Relaxed structures: La6Sn3O2

In La6Sn3O2, every Sn atom was replaced by Ti, Zr or Pb. Each began in the structure of La6Sn3O2, and the atoms and the lattice relaxed within its symmetry.

La6Sn3O2 (I4/mmm), relaxed in TM (VASP):
{"group": "I4/mmm", "cell": {"a": 4.883, "c": 26.322}, "sites": [["La", "4e", 0, 0, 0.304], ["La", "8g", 0, 0.5, 0.0817], ["O", "4e", 0, 0, 0.3963], ["Sn", "2a", 0, 0, 0], ["Sn", "4e", 0, 0, 0.1756]]}

La6Sn3O2 (I4/mmm), relaxed in r2SCAN+rVV10 (our DFT code):
{"group": "I4/mmm", "cell": {"a": 4.902, "c": 26.436}, "sites": [["La", "4e", 0, 0, 0.3042], ["La", "8g", 0, 0.5, 0.0819], ["O", "4e", 0, 0, 0.3963], ["Sn", "2a", 0, 0, 0], ["Sn", "4e", 0, 0, 0.1765]]}

La6Sn3O2 (I4/mmm), relaxed in HSE06 (our DFT code):
{"group": "I4/mmm", "cell": {"a": 4.918, "c": 26.448}, "sites": [["La", "4e", 0, 0, 0.305], ["La", "8g", 0, 0.5, 0.0818], ["O", "4e", 0, 0, 0.3968], ["Sn", "2a", 0, 0, 0], ["Sn", "4e", 0, 0, 0.1764]]}

La6Sn3O2 (I4/mmm), relaxed in LDA (CP2K):
{"group": "I4/mmm", "cell": {"a": 4.835, "c": 26.113}, "sites": [["La", "4e", 0, 0, 0.3039], ["La", "8g", 0, 0.5, 0.082], ["O", "4e", 0, 0, 0.3969], ["Sn", "2a", 0, 0, 0], ["Sn", "4e", 0, 0, 0.1765]]}

La6Ti3O2 (I4/mmm), relaxed in PBEsol (our DFT code):
{"group": "I4/mmm", "cell": {"a": 5.18, "c": 20.146}, "sites": [["La", "4e", 0, 0, 0.2812], ["La", "8g", 0, 0.5, 0.0912], ["O", "4e", 0, 0, 0.3909], ["Ti", "2a", 0, 0, 0], ["Ti", "4e", 0, 0, 0.1412]]}

La6Ti3O2 (I4/mmm), relaxed in r2SCAN+rVV10 (our DFT code):
{"group": "I4/mmm", "cell": {"a": 5.24, "c": 20.816}, "sites": [["La", "4e", 0, 0, 0.2826], ["La", "8g", 0, 0.5, 0.0921], ["O", "4e", 0, 0, 0.3887], ["Ti", "2a", 0, 0, 0], ["Ti", "4e", 0, 0, 0.1379]]}

La6Zr3O2 (I4/mmm), unstable to distortion according to a learned potential, relaxed in PBEsol (our DFT code):
{"group": "I4/mmm", "cell": {"a": 4.935, "c": 24.196}, "sites": [["La", "4e", 0, 0, 0.3121], ["La", "8g", 0, 0.5, 0.0798], ["O", "4e", 0, 0, 0.4069], ["Zr", "2a", 0, 0, 0], ["Zr", "4e", 0, 0, 0.1711]]}

La6Zr3O2 (I4/mmm), unstable to distortion according to a learned potential, relaxed in r2SCAN+rVV10 (our DFT code):
{"group": "I4/mmm", "cell": {"a": 4.969, "c": 24.893}, "sites": [["La", "4e", 0, 0, 0.3139], ["La", "8g", 0, 0.5, 0.0801], ["O", "4e", 0, 0, 0.4064], ["Zr", "2a", 0, 0, 0], ["Zr", "4e", 0, 0, 0.1744]]}

La6Pb3O2 (I4/mmm), relaxed in PBEsol (our DFT code):
{"group": "I4/mmm", "cell": {"a": 4.87, "c": 26.532}, "sites": [["La", "4e", 0, 0, 0.3049], ["La", "8g", 0, 0.5, 0.0827], ["O", "4e", 0, 0, 0.3957], ["Pb", "2a", 0, 0, 0], ["Pb", "4e", 0, 0, 0.1777]]}

La6Pb3O2 (I4/mmm), relaxed in TM (VASP):
{"group": "I4/mmm", "cell": {"a": 4.903, "c": 26.617}, "sites": [["La", "4e", 0, 0, 0.3047], ["La", "8g", 0, 0.5, 0.0823], ["O", "4e", 0, 0, 0.3961], ["Pb", "2a", 0, 0, 0], ["Pb", "4e", 0, 0, 0.1773]]}

La6Pb3O2 (I4/mmm), relaxed in r2SCAN+rVV10 (our DFT code):
{"group": "I4/mmm", "cell": {"a": 4.915, "c": 26.665}, "sites": [["La", "4e", 0, 0, 0.3046], ["La", "8g", 0, 0.5, 0.0824], ["O", "4e", 0, 0, 0.396], ["Pb", "2a", 0, 0, 0], ["Pb", "4e", 0, 0, 0.1777]]}

La6Pb3O2 (I4/mmm), relaxed in HSE06 (our DFT code):
{"group": "I4/mmm", "cell": {"a": 4.934, "c": 26.686}, "sites": [["La", "4e", 0, 0, 0.3055], ["La", "8g", 0, 0.5, 0.0823], ["O", "4e", 0, 0, 0.3965], ["Pb", "2a", 0, 0, 0], ["Pb", "4e", 0, 0, 0.1776]]}

La6Pb3O2 (I4/mmm), relaxed in LDA (CP2K):
{"group": "I4/mmm", "cell": {"a": 4.847, "c": 26.337}, "sites": [["La", "4e", 0, 0, 0.3043], ["La", "8g", 0, 0.5, 0.0824], ["O", "4e", 0, 0, 0.3966], ["Pb", "2a", 0, 0, 0], ["Pb", "4e", 0, 0, 0.1775]]}

La6Pb3O2 (I4/mmm), held on the lattice of La6Sn3O2, relaxed in r2SCAN (our DFT code):
{"group": "I4/mmm", "cell": {"a": 4.926, "c": 26.538}, "sites": [["La", "4e", 0, 0, 0.3045], ["La", "8g", 0, 0.5, 0.0825], ["O", "4e", 0, 0, 0.3961], ["Pb", "2a", 0, 0, 0], ["Pb", "4e", 0, 0, 0.1777]]}

La6Pb3O2 (I4/mmm), held on the lattice of La6Sn3O2, relaxed in PBEsol (our DFT code):
{"group": "I4/mmm", "cell": {"a": 4.853, "c": 26.242}, "sites": [["La", "4e", 0, 0, 0.3043], ["La", "8g", 0, 0.5, 0.0826], ["O", "4e", 0, 0, 0.3958], ["Pb", "2a", 0, 0, 0], ["Pb", "4e", 0, 0, 0.1776]]}

La6Pb3O2 (I4/mmm), held on the lattice of La6Sn3O2, relaxed in r2SCAN+rVV10 (our DFT code):
{"group": "I4/mmm", "cell": {"a": 4.902, "c": 26.437}, "sites": [["La", "4e", 0, 0, 0.3042], ["La", "8g", 0, 0.5, 0.0824], ["O", "4e", 0, 0, 0.396], ["Pb", "2a", 0, 0, 0], ["Pb", "4e", 0, 0, 0.1776]]}
